Relaxed structures: InAl5P6

In InAl5P6, one Al atom in 10 (site 1 of 5) was replaced by Ga or Sn. All runs used one cell of 24 atoms, in which the atoms and the lattice relaxed.

InAl5P6 (P1), relaxed in PBE (VASP):
24
Lattice="0.0022 -3.9343 6.4633 -0.0022 -3.9342 -6.4633 10.2319 1.9672 0.0035" pbc="T T T"
P 2.28 -3.934 -5.632
Al 2.328 -3.934 -3.225
In 9.107 -3.934 -3.248
Al 5.62 -1.967 -3.23
P 1.277 -5.901 -2.39
P 4.549 -3.933 -2.4
P 1.277 -1.967 -2.39
P 7.806 -1.967 -2.362
Al 1.18 -5.902 0
Al 7.921 -5.902 -0.001
Al 4.543 -3.934 0.013
Al 1.18 -1.967 0
Al 7.921 -1.967 -0.001
Al 4.543 0 0.013
P 9.109 -3.935 0.662
P 9.109 0 0.662
P 5.665 -5.901 0.829
P 2.282 -3.935 0.831
P 5.665 -1.967 0.829
Al 2.33 -3.934 3.238
In 9.109 -3.934 3.215
Al 5.622 -1.967 3.233
P 4.551 -3.933 4.064
P 7.808 -1.967 4.101

Ga substituting for Al (site 1 of 5) in InAl5P6 (P1), 1 in 10, relaxed in PBE (VASP):
24
Lattice="0.0009 -3.9342 6.4667 -0.001 -3.9341 -6.4667 10.2297 1.9672 0.0015" pbc="T T T"
P 2.277 -3.935 -5.634
In 9.108 -3.938 -3.252
Al 2.328 -3.934 -3.226
Al 5.618 -1.966 -3.232
P 1.279 -5.901 -2.39
P 4.549 -3.934 -2.401
P 1.279 -1.967 -2.39
P 7.808 -1.967 -2.378
Al 1.179 -5.9 -0.001
Al 7.917 -5.901 -0.002
Al 4.541 -3.935 0.012
Al 1.179 -1.969 -0.001
Ga 7.916 -1.967 -0.012
Al 4.54 0.001 0.012
P 9.108 -3.937 0.663
P 9.108 0.003 0.663
P 5.663 -5.901 0.83
P 2.281 -3.934 0.834
P 5.658 -1.967 0.83
Al 2.33 -3.934 3.242
In 9.109 -3.93 3.214
Al 5.622 -1.966 3.234
P 4.551 -3.933 4.067
P 7.805 -1.967 4.103

Sn substituting for Al (site 1 of 5) in InAl5P6 (P1), 1 in 10, relaxed in PBE (VASP):
24
Lattice="-0.0177 -3.9743 6.451 -0.0222 -3.9829 -6.4563 10.3878 2.0414 0.0049" pbc="T T T"
P 2.335 -3.941 -5.626
Al 2.356 -3.962 -3.223
In 9.255 -3.916 -3.226
Al 5.675 -1.973 -3.244
P 1.289 -5.951 -2.401
P 4.588 -3.948 -2.396
P 1.31 -1.97 -2.395
P 7.888 -1.953 -2.427
Al 7.982 -5.922 -0.073
Al 1.188 -5.982 -0.012
Al 4.513 -3.995 0.009
Al 1.266 -1.93 -0.007
Al 4.588 0.038 0.011
Sn 8.022 -1.938 0.144
P 9.31 -4.126 0.689
P 9.371 0.241 0.681
P 5.721 -5.951 0.793
P 2.25 -3.979 0.817
P 5.493 -1.998 0.874
Al 2.35 -3.958 3.222
In 9.251 -3.959 3.245
Al 5.641 -1.971 3.253
P 7.905 -1.938 4.005
P 4.588 -3.969 4.051
